Relaxed structures: NiZn2Al

In NiZn2Al, every Al atom was replaced by Ga or In. Each began in the structure of NiZn2Al, and the atoms and the lattice relaxed within its symmetry.

NiZn2Ga (P63/mmc), relaxed in PBEsol (VASP):
{"group": "P6_3/mmc", "cell": {"a": 4.052, "c": 7.635}, "sites": [["Ga", "2b", 0, 0, 0.25], ["Ni", "2c", "1/3", "2/3", 0.25], ["Zn", "4f", "1/3", "2/3", 0.5755]]}

NiZn2Ga (P63/mmc), relaxed in OFR2 (VASP):
{"group": "P6_3/mmc", "cell": {"a": 4.039, "c": 7.638}, "sites": [["Ga", "2b", 0, 0, 0.25], ["Ni", "2c", "1/3", "2/3", 0.25], ["Zn", "4f", "1/3", "2/3", 0.5761]]}

NiZn2In (P63/mmc), unstable to distortion according to a learned potential, relaxed in PBEsol (VASP):
{"group": "P6_3/mmc", "cell": {"a": 4.328, "c": 7.543}, "sites": [["In", "2b", 0, 0, 0.25], ["Ni", "2c", "1/3", "2/3", 0.25], ["Zn", "4f", "1/3", "2/3", 0.573]]}

NiZn2In (P63/mmc), unstable to distortion according to a learned potential, relaxed in OFR2 (VASP):
{"group": "P6_3/mmc", "cell": {"a": 4.324, "c": 7.544}, "sites": [["In", "2b", 0, 0, 0.25], ["Ni", "2c", "1/3", "2/3", 0.25], ["Zn", "4f", "1/3", "2/3", 0.5726]]}

NiZn2In (P63/mmc), held on the lattice of NiZn2Al, relaxed in r2SCAN (VASP):
{"group": "P6_3/mmc", "cell": {"a": 4.059, "c": 7.623}, "sites": [["In", "2b", 0, 0, 0.25], ["Ni", "2c", "1/3", "2/3", 0.25], ["Zn", "4f", "1/3", "2/3", 0.5684]]}

NiZn2In (P63/mmc), held on the lattice of NiZn2Al, relaxed in PBEsol (VASP):
{"group": "P6_3/mmc", "cell": {"a": 4.062, "c": 7.553}, "sites": [["In", "2b", 0, 0, 0.25], ["Ni", "2c", "1/3", "2/3", 0.25], ["Zn", "4f", "1/3", "2/3", 0.5694]]}

NiZn2In (P63/mmc), held on the lattice of NiZn2Al, relaxed in OFR2 (VASP):
{"group": "P6_3/mmc", "cell": {"a": 4.048, "c": 7.578}, "sites": [["In", "2b", 0, 0, 0.25], ["Ni", "2c", "1/3", "2/3", 0.25], ["Zn", "4f", "1/3", "2/3", 0.569]]}
